Computed properties of Al7GaP4As4 (Pmm2)

This crystal was built from In7GaP4As4 (Pmm2; itself made from In2PAs by substitution) by replacing In by Al.

Method
We optimised the atoms and lattice with plane-wave PBE in VASP, keeping the symmetry. For comparison we relaxed it with the machine-learned potential PET-OMAD-S.

Computing times, on virtual CPUs of a shared server
Method | k-points | One run
PBE (VASP) | 4×4×5 | 3.4 min on 2 CPUs
PET-OMAD-S | n/a | under 1 s on 1 CPU
One run is the wall time to compute the 16-atom cell from scratch, at fixed geometry with those k-points, plus any analysis of its bands, orbitals and charges, which differs between methods.

The formation energy's elemental references include orthorhombic P.

Structure
Orthorhombic, Pmm2 (No. 25), with a = 7.944 Å, b = 7.945 Å, c = 5.619 Å
P 2g (0, 0.250, 0.500), 2h (1/2, 0.250, 0.501)
Ga 1d (1/2, 1/2, 0.258)
As 2e (0.250, 0, 0.000), 2f (0.249, 1/2, 0.999)
Al 1a (0, 0, 0.259), 4i (0.250, 0.250, 0.741), 1c (1/2, 0, 0.259), 1b (0, 1/2, 0.260)

Al has 2 As at 2.46 and 2 P at 2.40 Å; Ga has 2 As at 2.47 and 2 P at 2.41 Å.

Properties
Property | Method and value
Band gap (eV) | PBE gives 1.28
Formation energy (eV/atom) | PBE gives −0.529, PET-OMAD-S gives −0.475
Volume per atom (Å³) | PBE gives 22.17, PET-OMAD-S gives 21.60
Bulk modulus (GPa) | PET-OMAD-S gives 76
Harmonic-mean electron mass (m_e) | PBE gives 0.307
Harmonic-mean hole mass (m_e) | PBE gives 0.27

In PBE the gap is direct; the valence edge is mainly As p and P p; the conduction edge is mainly Al p and As s.

Stability
At 0 K, PET-OMAD-S finds no imaginary vibration in a supercell of 32 atoms.